Relaxed structures: Sc4Au3In

In Sc4Au3In, a fraction x of the In atoms was replaced by Sn. Every composition used one cell of 16 atoms with 2 of these sites, and the atoms and the lattice relaxed.

Sc4Au3In (C2/m), relaxed in r2SCAN (VASP):
{"group": "C2/m", "cell": {"a": 8.391, "b": 4.846, "c": 8.406, "beta": 109.45}, "sites": [["Au", "2a", 0, 0, 0], ["Au", "4i", 0.2409, 0, 0.722], ["In", "2d", 0, 0.5, 0.5], ["Sc", "4i", 0.1189, 0, 0.357], ["Sc", "4i", 0.1295, 0.5, 0.8884]]}

Sc4Au3In (C2/m), relaxed in PBEsol (VASP):
{"group": "C2/m", "cell": {"a": 8.31, "b": 4.797, "c": 8.331, "beta": 109.46}, "sites": [["Au", "2a", 0, 0, 0], ["Au", "4i", 0.2412, 0, 0.723], ["In", "2d", 0, 0.5, 0.5], ["Sc", "4i", 0.1191, 0, 0.3576], ["Sc", "4i", 0.1293, 0.5, 0.8877]]}

Sc8Au6InSn (C2/m), relaxed in PBEsol (VASP):
{"group": "C2/m", "cell": {"a": 15.923, "b": 4.806, "c": 8.333, "beta": 100.31}, "sites": [["Au", "4i", 0.1139, 0, 0.8816], ["Au", "4i", 0.1182, 0.5, 0.361], ["Au", "4i", 0.249, 0, 0.2546], ["In", "2b", 0, 0.5, 0], ["Sc", "4i", 0.0691, 0, 0.191], ["Sc", "4i", 0.071, 0.5, 0.6898], ["Sc", "4i", 0.1934, 0, 0.5657], ["Sc", "4i", 0.1943, 0.5, 0.0631], ["Sn", "2c", 0, 0, 0.5]]}

Sc4Au3Sn (C2/m), relaxed in r2SCAN (VASP):
{"group": "C2/m", "cell": {"a": 8.346, "b": 4.812, "c": 8.607, "beta": 108.95}, "sites": [["Au", "2a", 0, 0, 0], ["Au", "4i", 0.2417, 0.5, 0.2234], ["Sc", "4i", 0.1208, 0, 0.3619], ["Sc", "4i", 0.1268, 0.5, 0.881], ["Sn", "2d", 0, 0.5, 0.5]]}

Sc4Au3Sn (C2/m), relaxed in PBEsol (VASP):
{"group": "C2/m", "cell": {"a": 8.336, "b": 4.803, "c": 8.33, "beta": 109.55}, "sites": [["Au", "2a", 0, 0, 0], ["Au", "4i", 0.2473, 0, 0.7451], ["Sc", "4i", 0.121, 0, 0.3622], ["Sc", "4i", 0.1286, 0.5, 0.8865], ["Sn", "2d", 0, 0.5, 0.5]]}
